Relaxed structures: Sc2NiAlO6

In Sc2NiAlO6, every Al atom was replaced by Ga or In. Each began in the structure of Sc2NiAlO6, and the atoms and the lattice relaxed within its symmetry.

Sc2NiGaO6 (R3), spin-polarized, relaxed in PBEsol (Quantum ESPRESSO):
{"group": "R3", "cell": {"a": 5.131, "c": 13.577}, "sites": [["Ga", "3a", 0, 0, 0.2154], ["Ni", "3a", 0, 0, 0.707], ["O", "9b", 0.0494, 0.6997, 0.7798], ["O", "9b", 0.0506, 0.3576, 0.2802], ["Sc", "3a", 0, 0, 0.0036], ["Sc", "3a", 0, 0, 0.4984]]}

Sc2NiInO6 (R3), spin-polarized, relaxed in PBEsol (Quantum ESPRESSO):
{"group": "R3", "cell": {"a": 5.238, "c": 14.074}, "sites": [["In", "3a", 0, 0, 0.7798], ["Ni", "3a", 0, 0, 0.295], ["O", "9b", 0.0097, 0.6454, 0.5578], ["O", "9b", 0.0517, 0.3774, 0.0525], ["Sc", "3a", 0, 0, 0.5], ["Sc", "3a", 0, 0, 0.9898]]}

Sc2NiGaO6 (R3), held on the lattice of Sc2NiAlO6, spin-polarized, relaxed in r2SCAN (VASP):
{"group": "R3", "cell": {"a": 5.109, "c": 13.315}, "sites": [["Ga", "3a", 0, 0, 0.7855], ["Ni", "3a", 0, 0, 0.292], ["O", "9b", 0.0163, 0.6299, 0.5524], ["O", "9b", 0.0214, 0.3869, 0.0523], ["Sc", "3a", 0, 0, 0.5037], ["Sc", "3a", 0, 0, 0.9999]]}

Sc2NiGaO6 (R3), held on the lattice of Sc2NiAlO6, spin-polarized, relaxed in PBEsol (Quantum ESPRESSO):
{"group": "R3", "cell": {"a": 5.088, "c": 13.268}, "sites": [["Ga", "3a", 0, 0, 0.7848], ["Ni", "3a", 0, 0, 0.2924], ["O", "9b", 0.0158, 0.6309, 0.5527], ["O", "9b", 0.0238, 0.386, 0.0524], ["Sc", "3a", 0, 0, 0.5038], ["Sc", "3a", 0, 0, 0.9991]]}
